Relaxed structures: ScGe2SbTe5

Shear strain was applied to ScGe2SbTe5 between [11-20] and [0001]. The strain is the decrease of the right angle between them, in hundredths of a radian. Indices refer to the conventional cell of the ordered crystal (P3m1). Only the atoms relaxed in the strained cells.

ScGe2SbTe5 (P3m1), +0.75% shear strain between [11-20] and [0001], relaxed in rev-vdW-DF2 (VASP):
9
Lattice="2.107 0.0079 3.6494 2.107 0.0079 -3.6494 0.064 17.0606 0" pbc="T T T"
Ge 2.115 1.773 -1.217
Te 2.105 7.245 -1.216
Te 2.167 13.427 -1.217
Sb 4.217 5.542 0.001
Sc 0.056 11.637 0
Te 0.065 16.942 0
Te 2.11 3.364 1.217
Te 2.165 10.093 1.216
Ge 2.177 15.344 1.216

ScGe2SbTe5 (P3m1), +1.5% shear strain between [11-20] and [0001], relaxed in rev-vdW-DF2 (VASP):
9
Lattice="2.107 0.0158 3.6494 2.107 0.0158 -3.6494 0.128 17.0606 0" pbc="T T T"
Ge 2.116 1.78 -1.215
Te 2.1 7.251 -1.214
Te 2.232 13.436 -1.218
Sb 4.214 5.556 0.003
Sc 0.118 11.639 -0.002
Te 0.131 16.943 0
Te 2.111 3.371 1.218
Te 2.229 10.103 1.213
Ge 2.244 15.351 1.216

ScGe2SbTe5 (P3m1), +2.25% shear strain between [11-20] and [0001], relaxed in rev-vdW-DF2 (VASP):
9
Lattice="2.107 0.0237 3.6494 2.107 0.0237 -3.6494 0.1919 17.0606 0" pbc="T T T"
Ge 2.117 1.787 -1.213
Te 2.095 7.254 -1.209
Te 2.298 13.448 -1.222
Sb 4.209 5.566 0.008
Sc 0.182 11.642 -0.007
Te 0.196 16.943 -0.001
Te 2.111 3.378 1.22
Te 2.295 10.115 1.208
Ge 2.312 15.361 1.215
